Crystal record: Cd3ZnHg2O6 (C2/c)

Cd3ZnHg2O6 was built from CdHgO2 (R-3m) by replacing 33.3% of the Hg by Zn in an ordered pattern, then rearranging the Zn and Hg atoms into a pattern of space group C2/c.

How was it computed?
We optimised the atoms and lattice with plane-wave r2SCAN in VASP, keeping the symmetry. We then ran the hybrid HSE06 (VASP) on the result. For comparison we relaxed it with PBEsol (VASP).

Computing times, on virtual CPUs of a shared AMD EPYC server
Method | k-points | One run
r2SCAN (VASP) | 4×4×2 | not given
r2SCAN (GPAW) | 4×4×2 | 46 min on 8 CPUs
PBEsol (VASP) | 4×4×2 | not given
r2SCANh (VASP) | 2×2×1 | not given
HSE06 (VASP) | 2×2×1 | not given
One run is the wall time to compute the 24-atom cell from scratch, at fixed geometry with those k-points, plus any analysis of its bands, orbitals and charges, which differs between methods.

Spin-orbit coupling is left out of the properties listed below, though the crystal holds Hg.

Where are the atoms?
{"space_group": "C2/c (No. 15)", "abc_angstrom": [5.876, 10.385, 11.475], "angles": [90, 93.93, 90], "sites": [["O", "8f", 0.3366, 0.1662, 0.3796], ["O", "8f", 0.1712, 0.3306, 0.1024], ["O", "8f", 0.1761, 0.0036, 0.1036], ["Cd", "8f", 0.0074, 0.1683, 0.5039], ["Cd", "4b", 0, 0.5, 0], ["Zn", "4e", 0, 0.6646, 0.25], ["Hg", "4e", 0, 0.3307, 0.25], ["Hg", "4e", 0, 0.0033, 0.25]]}

What does the calculation predict?
Band gap (eV): r2SCAN gives 1.04, HSE06 gives 1.92, PBEsol gives 0.71
Formation energy (eV/atom): r2SCAN gives −0.958, PBEsol gives −0.831
Volume per atom (Å³): r2SCAN gives 14.55, PBEsol gives 14.41
Harmonic-mean electron mass (m_e): r2SCAN gives 0.553, PBEsol gives 0.839

In r2SCAN the gap is nearly direct in this ordered cell; the valence edge is mainly O p. The machine-learned potential MACE-MPA-0 has no result, as it relaxes the crystal to another structure.

What is known of its stability?
In r2SCAN another ordering, of space group C2/m, lies 19 meV/atom lower.